Relaxed structures: NaLiS2

In NaLiS2, every S atom was replaced by Se or Te. Each began in the structure of NaLiS2, and the atoms and the lattice relaxed within its symmetry.

NaLiS2 (P63/mmc), unstable to distortion according to a learned potential, relaxed in PBEsol (VASP):
{"group": "P6_3/mmc", "cell": {"a": 4.288, "c": 9.41}, "sites": [["Li", "2a", 0, 0, 0], ["Na", "2c", "1/3", "2/3", 0.25], ["S", "4f", "1/3", "2/3", 0.634]]}

NaLiSe2 (P63/mmc), unstable to distortion according to a learned potential, relaxed in LDA (SIESTA):
{"group": "P6_3/mmc", "cell": {"a": 4.387, "c": 9.918}, "sites": [["Li", "2a", 0, 0, 0], ["Na", "2c", "1/3", "2/3", 0.25], ["Se", "4f", "1/3", "2/3", 0.6217]]}

NaLiTe2 (P63/mmc), unstable to distortion according to a learned potential, relaxed in PBEsol (VASP):
{"group": "P6_3/mmc", "cell": {"a": 4.775, "c": 11.105}, "sites": [["Li", "2a", 0, 0, 0], ["Na", "2c", "1/3", "2/3", 0.25], ["Te", "4f", "1/3", "2/3", 0.6199]]}

NaLiSe2 (P63/mmc), held on the lattice of NaLiS2, relaxed in PBEsol (VASP):
{"group": "P6_3/mmc", "cell": {"a": 4.288, "c": 9.41}, "sites": [["Li", "2a", 0, 0, 0], ["Na", "2c", "1/3", "2/3", 0.25], ["Se", "4f", "1/3", "2/3", 0.6191]]}

NaLiSe2 (P63/mmc), held on the lattice of NaLiS2, relaxed in LDA (SIESTA):
{"group": "P6_3/mmc", "cell": {"a": 4.227, "c": 9.24}, "sites": [["Li", "2a", 0, 0, 0], ["Na", "2c", "1/3", "2/3", 0.25], ["Se", "4f", "1/3", "2/3", 0.6157]]}
